Relaxed structures from a DFT study of Ba on Zr's site in PbZrO3 (Pbam)

They can include metastable forms and reference structures, such as a clean host or a free molecule. Learned potentials proposed many of the starting structures, and made any amorphous part.

A periodic cell (BaO48Pb16Zr15, charge -1, net moment 1 μB), relaxed in HSE06:
80
Lattice="-5.9157 0 8.2202 5.9157 0 8.2202 0 11.8259 0" pbc="T T T"
O -0.073 8.901 1.674
Ba 1.069 4.475 1.834
O 0.332 2.142 1.96
Zr -1.493 7.518 2.084
Zr 1.499 10.295 2.087
O -0.304 11.467 2.513
O -0.2 6.287 2.914
Pb 1.199 1.526 4
Pb -1.777 4.57 4.019
O -1.366 1.704 4.113
Pb 1.658 7.29 4.068
O -1.747 8.194 4.147
O 1.325 9.989 4.136
O 1.753 3.926 4.255
Pb -1.118 10.419 4.319
O -2.822 5.979 5.502
O -0.029 11.746 5.846
O 3.012 5.868 5.945
O 0.039 5.965 5.985
O -2.848 11.677 5.969
Zr 4.401 1.447 6.148
Zr -1.551 1.491 6.126
O 3.004 11.781 6.069
Zr 1.397 4.424 6.152
Zr -1.424 7.398 6.171
Zr 1.599 10.349 6.171
Zr -4.409 10.369 6.157
O 0.13 2.819 6.419
O -2.819 3.034 6.354
O -3.232 8.681 6.441
O -0.187 9.015 6.368
O 2.816 8.744 6.45
O 3.067 2.974 6.555
O -3.849 5.032 7.873
Pb 4.054 4.321 8.059
O -1.208 1.129 8.21
O 4.732 1.086 8.215
Pb -4.725 1.357 8.162
Pb 1.191 1.529 8.193
Pb -1.731 4.351 8.166
O 1.784 4.73 8.227
O -1.73 7.15 8.186
Pb 1.83 7.429 8.174
Pb -4.159 7.465 8.181
Pb -1.186 10.288 8.191
Pb 4.706 10.26 8.215
O -4.739 10.75 8.237
O 1.164 10.654 8.209
O 4.205 7.099 8.261
O 3.243 3.111 10.007
O -2.52 3.17 10.023
O 2.748 8.808 9.989
O 0.304 2.734 10.103
O -3.078 8.824 10.072
O -0.204 9.041 10.064
Zr -1.579 1.407 10.244
Zr 4.334 1.401 10.281
Zr 1.431 4.455 10.265
O -0.023 5.87 10.35
Zr -1.415 7.381 10.289
Zr 1.48 10.358 10.263
O -3.15 0.115 10.381
O 2.767 0.083 10.438
O -0.076 11.799 10.63
O 2.937 5.966 10.662
O -2.928 6.087 10.762
Pb -1.912 4.366 12.075
Pb 1.128 1.46 12.15
O -1.396 1.769 12.322
O 1.656 4.085 12.274
O 1.268 10.022 12.344
Pb -1.147 10.228 12.334
Pb 1.716 7.395 12.378
O -1.413 7.787 12.357
O 0.073 0.07 14.087
O 0.153 6.046 14.228
Zr 1.419 4.419 14.292
Zr -1.4 7.338 14.365
O -0.204 9.049 14.638
O 0.075 2.966 14.657

A periodic cell (BaO48Pb16Zr15, charge -2), relaxed in HSE06:
80
Lattice="-5.9157 0 8.2202 5.9157 0 8.2202 0 11.8259 0" pbc="T T T"
O -0.115 8.926 1.744
Ba 1.113 4.502 1.831
O 0.293 2.242 1.962
Zr -1.492 7.495 2.118
Zr 1.489 10.333 2.089
O -0.192 11.548 2.39
O -0.16 6.278 2.887
Pb 1.173 1.499 3.963
Pb -1.777 4.573 4.039
Pb 1.695 7.336 4.049
O -1.365 1.621 4.119
O 1.359 10.04 4.129
O -1.823 8.013 4.152
Pb -1.238 10.5 4.209
O 1.773 3.906 4.258
O -2.85 5.915 5.546
O 2.997 5.89 5.94
O -0.005 11.784 5.948
O 0.018 5.942 5.968
Zr 4.398 1.443 6.144
Zr -1.539 1.473 6.149
Zr 1.408 4.436 6.142
Zr -1.422 7.402 6.122
Zr 1.564 10.371 6.146
O -2.921 11.761 6.085
O 3.001 11.795 6.074
Zr -4.408 10.372 6.165
O 0.133 2.846 6.44
O -2.801 3.041 6.371
O -3.21 8.695 6.441
O 2.816 8.76 6.447
O -0.161 8.976 6.38
O 3.088 2.988 6.559
O -3.846 5.033 7.879
Pb 1.195 1.52 8.146
Pb 4.057 4.321 8.088
Pb -1.719 4.367 8.149
Pb 1.831 7.456 8.143
Pb -1.174 10.289 8.141
O -1.189 1.136 8.229
O 4.732 1.085 8.2
Pb -4.726 1.365 8.162
O 1.791 4.729 8.223
O -1.746 7.142 8.185
Pb -4.134 7.487 8.189
Pb 4.712 10.254 8.243
O 1.175 10.623 8.227
O -4.738 10.711 8.224
O 4.19 7.106 8.267
O 3.224 3.086 9.997
O -2.499 3.176 10.034
O 2.715 8.764 10.027
O 0.309 2.728 10.097
O -3.106 8.789 10.081
O -0.23 9.059 10.09
Zr -1.549 1.423 10.247
Zr 4.353 1.393 10.256
Zr 1.429 4.441 10.261
O -0.016 5.868 10.34
Zr -1.408 7.379 10.273
Zr 1.48 10.354 10.266
O -3.109 0.114 10.381
O 2.841 0.009 10.457
O 2.958 5.908 10.662
O -0.043 11.81 10.652
O -2.902 6.082 10.789
Pb -1.899 4.375 12.093
Pb 1.133 1.463 12.187
O -1.361 1.787 12.327
O 1.64 4.064 12.274
Pb -1.146 10.222 12.33
Pb 1.774 7.401 12.36
O -1.432 7.793 12.36
O 1.289 10.013 12.352
O 0.064 0.061 14.084
Zr 1.427 4.425 14.299
O 0.111 6.005 14.256
Zr -1.399 7.344 14.371
O -0.202 9.042 14.645
O 0.106 2.932 14.671

A periodic cell (BaO48Pb16Zr15, charge -1, net moment 1 μB), relaxed in HSE06:
80
Lattice="-5.9157 0 8.2202 5.9157 0 8.2202 0 11.8259 0" pbc="T T T"
O -0.215 9.109 1.847
Ba 1.072 4.351 1.861
O 0.374 1.997 2.034
Zr -1.483 7.513 2.098
O -0.118 11.716 2.361
O -0.054 6.328 2.715
Pb -1.816 4.562 4.048
Pb 1.683 7.294 3.983
O -1.413 1.688 4.119
O -1.788 7.994 4.146
O 1.327 10.084 4.121
Pb 1.22 1.477 4.164
O 1.766 3.925 4.264
Pb -1.167 10.387 4.256
O -2.854 5.918 5.579
O 0.016 0.004 5.928
O 0.03 5.969 5.944
O 3.019 5.87 5.977
Zr -1.562 1.472 6.133
Zr -1.428 7.393 6.133
O -2.887 11.711 6.094
O 2.995 11.8 6.069
Zr 4.389 1.461 6.163
Zr 1.391 4.451 6.15
Zr -4.402 10.336 6.155
Zr 1.57 10.365 6.154
O -0.227 9.048 6.311
O 0.129 2.843 6.409
O -2.822 3.04 6.395
O -3.227 8.664 6.417
O 2.811 8.77 6.441
O 3.067 2.991 6.539
O -3.89 5.026 7.929
Pb 4.058 4.38 8.014
Pb -4.725 1.291 8.066
Pb 1.171 1.518 8.145
O -1.187 1.14 8.227
O 4.713 1.147 8.216
Pb -1.744 4.352 8.172
O 1.783 4.735 8.224
O -1.756 7.146 8.185
Pb -4.151 7.414 8.186
Pb 1.837 7.468 8.155
Pb -1.198 10.306 8.154
Pb 4.694 10.277 8.196
O 1.15 10.615 8.215
O -4.722 10.684 8.23
O 4.199 7.16 8.258
O -2.508 3.159 10.039
O 3.281 3.156 10.015
O 2.695 8.763 10.015
O 0.321 2.744 10.11
O -3.12 8.76 10.116
O -0.248 9.064 10.103
Zr -1.545 1.41 10.252
Zr 4.274 1.414 10.276
Zr 1.446 4.449 10.259
O 0.004 5.877 10.348
Zr -1.405 7.358 10.271
Zr -4.36 10.309 10.294
Zr 1.473 10.349 10.261
O 2.85 0.006 10.406
O -3.045 0.054 10.391
O -0.023 11.821 10.648
O 2.969 5.944 10.667
O -2.911 6.042 10.742
Pb -1.902 4.37 12.083
Pb 1.103 1.47 12.206
O -1.351 1.774 12.334
O 1.685 4.082 12.284
O -1.438 7.773 12.347
O 1.292 10.03 12.347
Pb -1.146 10.204 12.309
Pb 1.772 7.395 12.354
O 0.097 0.095 14.157
Zr 1.422 4.434 14.312
O 0.127 6.031 14.269
Zr -1.405 7.352 14.357
O 0.09 2.955 14.65
O -0.222 9.064 14.617

A periodic cell (BaO48Pb16Zr15, charge +3, net moment 1 μB), relaxed in HSE06:
80
Lattice="-5.9157 0 8.2202 5.9157 0 8.2202 0 11.8259 0" pbc="T T T"
Ba 1.103 4.438 1.844
O 0 8.799 1.756
O 0.412 1.997 2.099
Zr -1.525 7.523 2.133
Zr 1.491 10.236 2.13
O -0.521 11.422 2.78
O -0.617 5.856 3.023
Pb -2.038 4.473 3.755
Pb 1.395 1.479 3.965
O -1.463 2.39 4.135
O -1.615 8.325 4.133
Pb 1.827 7.336 4.214
O 1.31 9.961 4.188
O 1.77 3.719 4.282
Pb -1.011 10.352 4.513
O -2.617 5.784 5.383
O 0.181 0.204 5.585
O -2.527 11.474 5.678
O 3.057 5.846 5.886
O 0.186 6.074 6.041
Zr -1.49 1.608 6.144
Zr -1.383 7.358 6.123
Zr -4.36 10.342 6.133
O 3.123 11.74 6.109
Zr 1.418 4.42 6.171
Zr 1.696 10.366 6.212
O -3.28 8.548 6.297
O -0.301 9.221 6.29
O 2.816 8.719 6.415
O -2.937 2.917 6.481
O 0.061 2.919 6.533
O 3.058 2.938 6.596
O -3.857 5.11 7.843
Pb 4.103 4.345 8.025
Pb -4.68 1.32 8.148
O -1.701 7.246 8.138
Pb -4.17 7.447 8.138
O -1.275 1.078 8.163
Pb 1.235 1.503 8.186
Pb -1.726 4.382 8.188
O 1.779 4.719 8.219
Pb 4.755 10.212 8.183
O 1.168 10.659 8.189
O 4.718 1.178 8.323
O 4.25 7.125 8.282
Pb 1.826 7.406 8.258
Pb -1.203 10.242 8.326
O -4.63 10.703 8.274
O -2.497 3.159 10.021
O 2.842 8.854 9.983
O 0.309 2.688 10.104
O 3.38 3.283 10.096
O -0.095 8.957 10.075
Zr -1.563 1.404 10.229
Zr 1.327 4.485 10.189
O -2.98 8.934 10.166
Zr 4.351 1.399 10.305
O -0.142 5.803 10.332
Zr -1.449 7.389 10.28
Zr 1.511 10.371 10.262
O 2.686 0.223 10.443
O -3.248 0.187 10.585
O 2.743 6.04 10.618
O -0.129 11.726 10.565
O -2.961 6.097 10.759
Pb 1.156 1.443 12.111
Pb -1.864 4.36 12.058
O 1.718 4.046 12.243
O -1.393 1.723 12.341
O 1.277 10.055 12.339
Pb -1.166 10.232 12.313
Pb 1.599 7.437 12.433
O -1.459 7.78 12.374
O 0.221 0.125 14.242
O 0.241 6.095 14.173
Zr 1.44 4.388 14.309
Zr -1.459 1.479 14.389
Zr -1.362 7.322 14.397
O -0.153 9.06 14.618
O 0.051 3.013 14.688

A periodic cell (BaO48Pb16Zr15, charge +4), relaxed in DD-RSH-CAM:
80
Lattice="-5.9157 0 8.2202 5.9157 0 8.2202 0 11.8259 0" pbc="T T T"
O -0.127 9.017 1.505
O 0.345 1.993 2.002
Ba 1.052 4.471 1.984
Zr 1.416 10.216 2.032
Zr -1.431 7.567 2.107
O -0.298 11.332 2.886
O 0.207 6.712 3.011
Pb 1.008 1.374 3.868
Pb 2.013 7.414 3.898
O -1.254 1.796 4.107
Pb -1.863 4.507 4.13
O -1.752 8.355 4.107
O 1.438 9.463 4.181
O 1.648 3.356 4.332
Pb -1.113 10.339 4.521
O 0.353 0.124 5.472
O 2.698 6.107 5.514
O -2.827 6.05 5.551
O -2.489 11.44 5.74
O -0.034 5.898 6.038
Zr -1.496 1.59 6.134
Zr -4.364 10.362 6.144
O 3.083 11.753 6.051
Zr 4.395 1.465 6.164
O -2.79 3.045 6.245
Zr 1.369 4.375 6.172
Zr -1.392 7.365 6.168
O -0.337 9.28 6.232
Zr 1.691 10.337 6.2
O -3.265 8.647 6.367
O 3.169 3.104 6.498
O 0.06 2.87 6.566
O 2.905 8.809 6.561
O -3.949 4.941 7.907
Pb -4.763 1.39 8.049
Pb -4.156 7.441 8.141
Pb 4.638 10.245 8.075
O -1.326 1.094 8.203
O 4.726 1.242 8.246
Pb 4.1 4.224 8.159
Pb -1.791 4.335 8.202
O 1.851 4.731 8.173
O 4.216 7.07 8.211
O -1.685 7.259 8.175
O 1.137 10.573 8.158
Pb 1.906 7.429 8.255
Pb -1.199 10.28 8.281
O -4.507 10.759 8.268
Pb 1.095 1.523 8.363
O 2.832 8.838 9.938
O 3.199 3.066 10.028
O 0.281 2.812 10.139
O -2.527 3.146 10.094
O -3.154 8.753 10.147
Zr -1.327 7.363 10.227
O -0.197 9.04 10.169
Zr -1.678 1.372 10.296
Zr 4.255 1.394 10.277
Zr 1.469 4.494 10.252
Zr 1.509 10.357 10.259
O 2.816 0.034 10.384
O 0.031 5.899 10.361
O -0.087 0.004 10.459
O 3.108 5.988 10.616
O -3.401 0.242 10.842
O -2.88 6.082 10.778
Pb 1.065 1.552 12.149
Pb -1.858 4.24 12.089
O -1.302 1.731 12.319
O 1.729 4.164 12.258
O -1.643 7.874 12.341
O 1.293 10.115 12.332
Pb -1.125 10.22 12.276
Pb 1.768 7.472 12.442
O 0.058 6.024 14.161
O 0.191 0.126 14.278
Zr 1.359 4.451 14.297
Zr -1.391 7.385 14.377
O 0.108 2.941 14.544
O -0.161 9.036 14.571

A periodic cell (BaO48Pb16Zr15, charge +2), relaxed in DD-RSH-CAM:
80
Lattice="-5.9157 0 8.2202 5.9157 0 8.2202 0 11.8259 0" pbc="T T T"
O -0.037 8.835 1.783
Ba 1.082 4.48 1.854
O 0.387 2.057 2.036
Zr 1.498 10.24 2.134
Zr -1.531 7.548 2.157
O -0.498 11.471 2.844
O -0.658 5.865 3.02
Pb -2.046 4.472 3.744
Pb 1.413 1.553 3.993
O -1.449 2.39 4.143
O -1.618 8.36 4.147
Pb 1.926 7.381 4.201
O 1.319 9.991 4.193
O 1.787 3.957 4.271
Pb -0.993 10.369 4.556
O -2.62 5.801 5.352
O -2.594 11.464 5.665
O 0.053 0.034 5.778
O 3.053 5.888 6.011
Zr -1.466 1.577 6.124
O 0.147 6.051 6.085
Zr -1.373 7.354 6.126
Zr -4.368 10.365 6.12
O 3.098 11.752 6.141
Zr 1.413 4.454 6.151
Zr 1.679 10.403 6.216
O -3.304 8.529 6.284
O -0.291 9.144 6.296
O 2.805 8.726 6.396
O -2.891 2.942 6.481
O 0.118 2.862 6.451
O 3.098 2.951 6.539
O -3.842 5.092 7.829
Pb 4.074 4.298 8.009
O -1.725 7.287 8.143
Pb -4.142 7.443 8.123
O -1.244 1.185 8.166
Pb -4.709 1.313 8.191
Pb 1.181 1.565 8.197
Pb -1.765 4.29 8.181
O 1.782 4.624 8.227
Pb 1.888 7.455 8.196
Pb 4.79 10.183 8.151
O 1.183 10.559 8.217
O 4.718 1.174 8.306
O 4.253 7.208 8.293
Pb -1.142 10.235 8.3
O -4.681 10.658 8.264
O 2.795 8.816 10.031
O 0.332 2.711 10.124
O -2.519 3.13 10.059
O 3.393 3.272 10.122
O -0.177 9.028 10.14
Zr -1.591 1.355 10.234
Zr 1.331 4.524 10.187
O -3.036 8.879 10.198
Zr 4.384 1.4 10.303
O -0.114 5.846 10.321
Zr -1.438 7.38 10.251
Zr 1.533 10.388 10.273
O -3.185 0.11 10.408
O 2.716 0.196 10.45
O -0.077 11.772 10.53
O 2.755 6.018 10.613
O -2.914 6.088 10.726
Pb 1.135 1.471 12.047
Pb -1.907 4.343 12.028
O 1.737 4.06 12.244
O -1.391 1.681 12.325
O 1.25 10.043 12.337
Pb -1.138 10.167 12.275
O -1.515 7.753 12.386
Pb 1.636 7.438 12.465
O 0.182 0.079 14.249
O 0.247 6.079 14.193
Zr 1.447 4.363 14.302
Zr -1.457 1.45 14.377
Zr -1.342 7.309 14.414
O -0.164 9.044 14.587
O 0.079 2.986 14.667

A periodic cell (BaO48Pb16Zr15, charge +1, net moment 1 μB), relaxed in DD-RSH-CAM:
80
Lattice="-5.9157 0 8.2202 5.9157 0 8.2202 0 11.8259 0" pbc="T T T"
O -0.023 8.853 1.712
Ba 1.073 4.463 1.827
O 0.378 2.056 1.986
Zr 1.492 10.252 2.125
O -0.439 11.387 2.756
O -0.429 6.132 2.986
Pb -1.919 4.644 3.803
Pb 1.25 1.559 4.024
O -1.323 1.884 4.124
Pb 1.815 7.316 4.111
O -1.635 8.425 4.13
O 1.332 9.978 4.186
O 1.755 3.979 4.265
Pb -0.988 10.396 4.532
O -2.712 5.978 5.393
O -2.598 11.434 5.701
O 0.058 11.807 5.806
O 3.021 5.899 5.998
Zr -1.488 1.54 6.093
O 0.095 6.026 6.063
Zr -4.385 10.367 6.11
O 3.092 11.752 6.132
Zr 1.398 4.451 6.156
Zr -1.387 7.403 6.156
Zr 1.679 10.385 6.207
O -3.302 8.571 6.32
O -0.27 9.14 6.303
O 0.12 2.839 6.419
O -2.843 2.986 6.39
O 2.82 8.733 6.423
O 3.099 2.964 6.528
O -3.836 5.057 7.832
Pb 4.053 4.265 8.048
Pb -4.148 7.436 8.132
Pb 4.774 10.246 8.122
O -1.224 1.165 8.19
Pb -4.72 1.308 8.181
Pb 1.155 1.549 8.22
Pb -1.755 4.29 8.164
O 1.793 4.636 8.233
O -1.726 7.27 8.158
Pb 1.89 7.442 8.165
O 1.161 10.581 8.21
O -4.696 10.691 8.249
O 4.756 1.131 8.258
O 4.239 7.191 8.271
Pb -1.155 10.281 8.274
O -2.515 3.145 10.049
O 2.764 8.829 9.979
O 0.337 2.738 10.129
O 3.357 3.183 10.113
O -0.216 9.057 10.135
Zr -1.614 1.357 10.244
Zr 1.38 4.512 10.228
O -3.062 8.848 10.193
Zr 4.365 1.374 10.326
O -0.066 5.864 10.329
Zr -1.426 7.376 10.265
Zr 4.393 7.612 10.324
Zr 1.511 10.381 10.266
O -3.172 0.093 10.381
O 2.726 0.148 10.418
O -0.072 11.804 10.533
O 2.865 6.008 10.609
O -2.923 6.085 10.724
Pb 1.119 1.483 12.044
Pb -1.926 4.326 12.033
O -1.368 1.707 12.317
O 1.722 4.126 12.253
Pb -1.148 10.149 12.258
O 1.239 10.057 12.328
O -1.473 7.753 12.37
Pb 1.633 7.413 12.498
O 0.174 0.09 14.215
O 0.237 6.092 14.197
Zr 1.44 4.371 14.282
Zr -1.467 1.447 14.373
Zr -1.373 7.315 14.389
O 0.08 2.994 14.641
O -0.173 9.051 14.576

A periodic cell (BaO48Pb16Zr15), relaxed in DD-RSH-CAM:
80
Lattice="-5.9157 0 8.2202 5.9157 0 8.2202 0 11.8259 0" pbc="T T T"
O -0.063 8.933 1.625
Ba 1.049 4.46 1.828
O 0.344 2.07 1.985
Zr -1.489 7.581 2.096
Zr 1.472 10.27 2.115
O -0.418 11.382 2.745
O -0.176 6.363 2.897
Pb 1.207 1.558 4.026
Pb -1.785 4.602 3.984
Pb 1.684 7.312 3.987
O -1.336 1.77 4.121
O -1.663 8.431 4.126
O 1.307 9.966 4.18
O 1.756 3.991 4.269
Pb -1.003 10.406 4.519
O -2.762 6.042 5.46
O -2.607 11.435 5.71
O 0.053 11.797 5.814
O 0.062 6.011 6.02
Zr -1.496 1.525 6.1
O 3.054 5.847 6.054
Zr -4.398 10.359 6.12
O 3.065 11.766 6.103
Zr 1.401 4.468 6.162
Zr -1.412 7.416 6.178
Zr 1.674 10.373 6.199
O -2.813 3.016 6.349
O -0.274 9.145 6.297
O 0.126 2.831 6.399
O -3.273 8.627 6.385
O 2.846 8.749 6.443
O 3.088 2.945 6.532
O -3.842 5.022 7.858
Pb 4.031 4.259 8.04
Pb 4.752 10.22 8.145
O 4.763 1.113 8.237
O -1.241 1.18 8.193
Pb -4.745 1.326 8.17
Pb 1.169 1.595 8.236
Pb -1.767 4.28 8.185
O 1.774 4.637 8.235
O -1.705 7.265 8.177
Pb -4.154 7.444 8.156
Pb 1.911 7.451 8.174
O 1.155 10.565 8.2
O -4.688 10.729 8.242
O 4.241 7.192 8.267
Pb -1.161 10.281 8.255
O 3.251 3.081 10.034
O 2.734 8.813 9.973
O 0.316 2.764 10.13
O -2.533 3.14 10.059
O -0.255 9.081 10.134
Zr -1.618 1.357 10.243
O -3.118 8.809 10.198
Zr 4.331 1.377 10.313
Zr 1.456 4.489 10.268
O 0.013 5.897 10.35
Zr -1.397 7.348 10.281
Zr 1.503 10.37 10.257
O -3.166 0.084 10.392
O 2.741 0.099 10.407
O -0.067 11.821 10.536
O 2.975 5.983 10.635
O -2.892 6.061 10.711
Pb -1.928 4.318 12.041
Pb 1.099 1.498 12.067
Pb -1.152 10.124 12.229
O -1.356 1.717 12.316
O 1.703 4.143 12.279
O 1.224 10.049 12.326
Pb 1.667 7.381 12.45
O -1.383 7.746 12.362
O 0.183 0.115 14.189
O 0.219 6.081 14.217
Zr 1.423 4.391 14.289
Zr -1.477 1.434 14.371
Zr -1.385 7.309 14.372
O 0.072 2.997 14.639
O -0.162 9.045 14.605

A periodic cell (BaO48Pb16Zr15, charge -1, net moment 1 μB), relaxed in DD-RSH-CAM:
80
Lattice="-5.9157 0 8.2202 5.9157 0 8.2202 0 11.8259 0" pbc="T T T"
O -0.118 8.955 1.706
Ba 1.07 4.477 1.822
O 0.291 2.169 1.978
O -0.257 11.508 2.528
O -0.159 6.33 2.847
Pb 1.115 1.557 4.009
Pb -1.789 4.59 4.022
Pb 1.676 7.299 3.983
O -1.363 1.679 4.129
O 1.28 9.996 4.141
O -1.713 8.181 4.152
O 1.757 3.965 4.262
Pb -1.04 10.386 4.262
O -2.807 5.996 5.5
O -0.087 11.695 5.871
O 0.021 5.947 6.007
O 3.006 5.881 6.016
Zr 4.384 1.423 6.144
Zr -1.577 1.47 6.129
O -2.911 11.738 6.056
O 2.969 11.8 6.085
Zr 1.397 4.436 6.156
Zr -1.395 7.401 6.182
Zr -4.405 10.393 6.152
Zr 1.603 10.352 6.171
O 0.148 2.807 6.399
O -2.801 3.054 6.365
O -3.237 8.68 6.4
O 2.832 8.771 6.439
O -0.157 8.983 6.39
O 3.083 2.98 6.537
O -3.843 5.032 7.858
Pb 4.028 4.271 8.066
Pb -4.131 7.456 8.143
Pb 1.871 7.461 8.121
O 4.72 1.129 8.222
O -1.202 1.194 8.214
Pb -4.781 1.342 8.153
Pb 1.15 1.586 8.215
Pb -1.752 4.301 8.153
O 1.78 4.666 8.238
O -1.748 7.202 8.192
Pb 4.731 10.234 8.164
Pb -1.136 10.288 8.16
O 1.165 10.598 8.208
O -4.746 10.709 8.244
O 4.21 7.161 8.255
O 3.221 3.086 10.017
O 2.715 8.783 10.013
O 0.311 2.764 10.145
O -2.519 3.146 10.051
O -0.249 9.08 10.118
Zr -1.6 1.371 10.248
O -3.128 8.775 10.154
Zr 4.317 1.395 10.286
Zr 1.436 4.483 10.274
O 0.004 5.899 10.346
Zr -1.397 7.37 10.284
Zr 4.422 7.53 10.286
Zr -4.416 10.293 10.294
Zr 1.491 10.366 10.261
O 2.802 0.041 10.432
O -3.135 0.082 10.357
O -0.042 0.01 10.566
O 2.97 5.953 10.665
O -2.888 6.063 10.752
Pb -1.931 4.33 12.045
Pb 1.078 1.489 12.106
O -1.369 1.723 12.319
O 1.69 4.114 12.28
Pb -1.121 10.14 12.307
O 1.251 10.068 12.345
Pb 1.765 7.424 12.416
O -1.408 7.767 12.359
O 0.046 0.053 14.177
O 0.164 6.041 14.241
Zr 1.412 4.405 14.287
Zr -1.388 7.313 14.361
O 0.087 2.955 14.627
O -0.2 9.034 14.612

A periodic cell (BaO48Pb16Zr15, charge -2), relaxed in DD-RSH-CAM:
80
Lattice="-5.9157 0 8.2202 5.9157 0 8.2202 0 11.8259 0" pbc="T T T"
Ba 1.109 4.514 1.82
O -0.167 8.98 1.782
O 0.25 2.279 1.988
Zr -1.497 7.502 2.112
Zr 1.489 10.35 2.083
O -0.163 11.578 2.353
O -0.103 6.342 2.819
Pb 1.711 7.377 3.941
Pb 1.121 1.579 3.967
Pb -1.811 4.58 4.046
O -1.339 1.573 4.132
O 1.292 10.087 4.136
O -1.81 7.98 4.158
Pb -1.164 10.483 4.163
O 1.771 3.941 4.267
O -2.855 5.918 5.549
O -0.009 5.92 5.993
O 2.982 5.903 6.013
O -0.039 11.751 6.034
Zr 4.395 1.424 6.139
Zr -1.408 7.396 6.122
Zr 1.579 10.389 6.145
O -2.931 11.768 6.123
O 2.979 11.817 6.09
Zr -1.557 1.45 6.15
Zr 1.408 4.462 6.15
Zr -4.403 10.39 6.163
O 0.157 2.828 6.404
O -2.782 3.05 6.362
O -3.221 8.684 6.403
O 2.827 8.787 6.427
O -0.155 8.958 6.379
O 3.105 2.985 6.539
O -3.839 5.012 7.869
Pb -4.795 1.357 8.149
Pb -1.746 4.298 8.137
Pb 4.019 4.257 8.103
Pb 1.875 7.51 8.101
Pb -1.115 10.29 8.094
O 4.719 1.147 8.21
O -1.198 1.235 8.233
Pb 1.155 1.577 8.15
O 1.773 4.649 8.235
O -1.761 7.201 8.193
Pb -4.098 7.489 8.171
Pb 4.745 10.219 8.209
O 1.188 10.538 8.225
O -4.724 10.636 8.229
O 4.198 7.189 8.262
O 3.197 3.053 10.011
O -2.505 3.15 10.077
O 2.688 8.747 10.061
O -0.266 9.08 10.141
O 0.309 2.757 10.151
O -3.172 8.736 10.17
Zr -1.566 1.385 10.254
Zr 4.341 1.379 10.259
Zr 1.43 4.467 10.269
O 0.001 5.891 10.339
Zr -1.389 7.371 10.268
Zr 1.487 10.361 10.264
O -3.088 0.079 10.361
O 2.868 11.799 10.447
O -0.007 0.017 10.575
O 2.985 5.889 10.655
O -2.862 6.059 10.784
Pb 1.097 1.508 12.122
Pb -1.92 4.347 12.057
O -1.321 1.736 12.33
O 1.676 4.082 12.283
Pb -1.122 10.123 12.314
Pb 1.816 7.433 12.386
O -1.421 7.77 12.363
O 1.261 10.052 12.353
O 0.061 0.055 14.192
Zr 1.419 4.424 14.299
O 0.107 5.987 14.271
Zr -1.392 7.316 14.373
O -0.2 9.027 14.607
O 0.128 2.922 14.66

A periodic cell (BaO48Pb16Zr15, charge -1, net moment 1 μB), relaxed in DD-RSH-CAM:
80
Lattice="-5.9157 0 8.2202 5.9157 0 8.2202 0 11.8259 0" pbc="T T T"
Ba 1.059 4.349 1.852
O -0.273 9.189 1.907
O 0.324 2.018 2.076
Zr -1.482 7.524 2.084
O -0.134 11.699 2.257
O 0.062 6.444 2.546
Pb 1.717 7.326 3.848
O -1.366 1.627 4.147
Pb -1.865 4.533 4.075
O -1.733 7.942 4.142
O 1.269 10.152 4.125
Pb 1.111 1.564 4.199
Pb -1.139 10.305 4.249
O 1.767 3.982 4.274
O -2.853 5.932 5.591
O 0.014 5.95 5.995
Zr -1.594 1.434 6.148
O 3.045 5.858 6.111
Zr -1.408 7.381 6.137
Zr 1.581 10.39 6.144
O -2.92 11.734 6.141
O -0.016 11.81 6.053
O 2.97 11.821 6.11
Zr 4.379 1.44 6.16
Zr 1.393 4.475 6.161
Zr -4.406 10.345 6.154
O -3.221 8.67 6.346
O -0.223 9.039 6.287
O 0.153 2.833 6.371
O -2.797 3.062 6.377
O 2.824 8.798 6.414
O 3.08 2.991 6.508
O -3.874 5.009 7.922
Pb 4.029 4.336 7.986
Pb -4.802 1.262 8.073
Pb 1.119 1.57 8.139
Pb -4.13 7.383 8.124
Pb 1.885 7.536 8.107
Pb 4.72 10.24 8.146
Pb -1.13 10.31 8.103
O 4.678 1.241 8.228
O -1.213 1.266 8.236
Pb -1.763 4.278 8.171
O 1.765 4.635 8.24
O -1.758 7.223 8.193
O 1.173 10.493 8.216
O -4.702 10.595 8.237
O 4.213 7.282 8.256
O -2.513 3.138 10.086
O 3.245 3.14 10.07
O 2.669 8.749 10.062
O 0.32 2.779 10.178
O -3.189 8.693 10.238
O -0.296 9.096 10.162
O -3.043 0.016 10.348
Zr -1.579 1.368 10.263
Zr 4.263 1.423 10.276
Zr 1.459 4.467 10.26
O 0.043 5.909 10.346
Zr -1.372 7.338 10.258
Zr -4.366 10.302 10.287
Zr 1.487 10.367 10.263
O 2.873 11.804 10.401
O 0.004 0.035 10.54
O 3.019 5.934 10.668
O -2.85 6.013 10.727
Pb -1.919 4.332 12.04
Pb 1.057 1.511 12.13
O -1.318 1.706 12.334
O 1.72 4.113 12.299
Pb -1.133 10.09 12.259
O 1.246 10.09 12.346
Pb 1.824 7.404 12.367
O -1.412 7.74 12.353
O 0.08 0.09 14.297
Zr 1.415 4.424 14.316
O 0.143 6.033 14.311
Zr -1.391 7.332 14.356
O 0.094 2.96 14.625
O -0.209 9.048 14.587
